IrAu2Zn6 (C2/m)

The starting structure is a calculated one from the Alexandria database (agm005723118).

Method
Structure relaxed by r2SCAN in the program VASP. Relaxed separately: the machine-learned potential SevenNet-0.

Computing times, on virtual CPUs of a shared Intel Xeon server
Method | k-points | One run
r2SCAN (VASP) | 10×10×5 | not given
r2SCAN (GPAW) | 10×10×5 | 21 min on 8 CPUs
SevenNet-0 | n/a | under 1 s on 1 CPU
One run is the wall time to compute the 9-atom cell from scratch, at fixed geometry with those k-points, plus any analysis of its bands, orbitals and charges, which differs between methods.

The density of states is a broadened average over interpolated bands, and can be 20% or more from the value at the Fermi level itself.

Properties
Formation energy (eV/atom): r2SCAN gives −0.236, SevenNet-0 gives −0.225
Volume per atom (Å³): r2SCAN gives 14.59, SevenNet-0 gives 15.22
Bulk modulus (GPa): SevenNet-0 gives 116
Density of states at E_F (states/eV per atom): r2SCAN gives 0.25

It has no band gap in r2SCAN.

Stability
At 0 K, SevenNet-0 finds no imaginary vibration in a supercell of 72 atoms.

Structure
{"space_group": "C2/m (No. 12)", "abc_angstrom": [9.002, 3.839, 8.221], "angles": [90, 112.45, 90], "sites": [["Zn", "4i", 0.0007, 0, 0.6724], ["Zn", "4i", 0.3307, 0, 0.0989], ["Zn", "4i", 0.6538, 0, 0.2136], ["Ir", "2a", 0, 0, 0], ["Au", "4i", 0.328, 0, 0.4258]]}